Relaxed structures: VCl2

Shear strain was applied to VCl2 between [010] and [001]. The strain is the decrease of the right angle between them, in hundredths of a radian. Only the atoms relaxed in the strained cells.

VCl2 (C2/m), +1.5% shear strain between [010] and [001], spin-polarized, relaxed in PBE+D3(BJ) (VASP):
{"group": "P-1", "cell": {"a": 3.418, "b": 3.42, "c": 5.826, "alpha": 87.69, "beta": 88.59, "gamma": 63.16}, "sites": [["Cl", "2i", 0.339, 0.3283, 0.2428], ["V", "1a", 0, 0, 0]]}

VCl2 (C2/m), +3% shear strain between [010] and [001], spin-polarized, relaxed in PBE+D3(BJ) (VASP):
{"group": "P-1", "cell": {"a": 3.418, "b": 3.421, "c": 5.826, "alpha": 87.24, "beta": 89.04, "gamma": 63.16}, "sites": [["Cl", "2i", 0.3443, 0.323, 0.2428], ["V", "1a", 0, 0, 0]]}

VCl2 (C2/m), +4.5% shear strain between [010] and [001], spin-polarized, relaxed in PBE+D3(BJ) (VASP):
{"group": "P-1", "cell": {"a": 3.417, "b": 3.422, "c": 5.827, "alpha": 86.79, "beta": 89.49, "gamma": 63.17}, "sites": [["Cl", "2i", 0.3496, 0.3178, 0.2428], ["V", "1a", 0, 0, 0]]}
